Crystal record: La2AlSi (Amm2)

The starting structure is that of LaSi (Cmcm), with half of the Si replaced by Al in one ordered arrangement.

How was it computed?
We optimised the atoms and lattice with plane-wave r2SCAN in VASP, keeping the symmetry. For comparison we relaxed it with PBEsol (Quantum ESPRESSO) and the machine-learned potential PET-OMat-S.

Computing times, on virtual CPUs of a shared Intel Xeon server
Method | k-points | One run
r2SCAN (VASP) | 6×9×9 | not given
PBEsol (Quantum ESPRESSO) | 6×9×9 | 4.7 min on 8 CPUs
TPSS (Quantum ESPRESSO) | 6×9×9 | 19 min on 16 CPUs
PET-OMat-S | n/a | under 1 s on 1 CPU
One run is the wall time to compute the 8-atom cell from scratch, at fixed geometry with those k-points, plus any analysis of its bands, orbitals and charges, which differs between methods.

The density of states is a broadened average over interpolated bands, and can be 20% or more from the value at the Fermi level itself.

What does the calculation predict?
Property | r2SCAN | PBEsol | PET-OMat-S
Formation energy (eV/atom) | −0.646 | −0.581 | −0.577
Volume per atom (Å³) | 27.46 | 26.22 | 27.33
Bulk modulus (GPa) | n/a | n/a | 52
Density of states at E_F (states/eV per atom) | 0.71 | 0.75 | n/a
Shear modulus (GPa) | n/a | n/a | 32
Debye temperature from elasticity (K) | n/a | n/a | 278

It has no band gap in r2SCAN, and the states at the Fermi level are mainly La d. r2SCAN in the program GPAW has no result, as it didn't converge within the allowed steps. LDA in the program GPAW has no result, as it didn't converge within the allowed steps.

What is known of its stability?
At 0 K, local-orbital optB88-vdW in the program CP2K finds no imaginary vibration at the zone centre.

Where are the atoms?
data_La2AlSi
_symmetry_space_group_name_H-M 'Amm2'
_symmetry_Int_Tables_number 38
_cell_length_a 6.954
_cell_length_b 4.65
_cell_length_c 13.588
_cell_angle_alpha 90
_cell_angle_beta 90
_cell_angle_gamma 90
loop_
_atom_site_label
_atom_site_fract_x
_atom_site_fract_y
_atom_site_fract_z
Al1 0.3108 0 0.0903
Si1 0.1783 0 0.9091
La1 0 0 0.2797
La2 0.5 0 0.729
La3 0 0 0.5506
La4 0.5 0 0.4418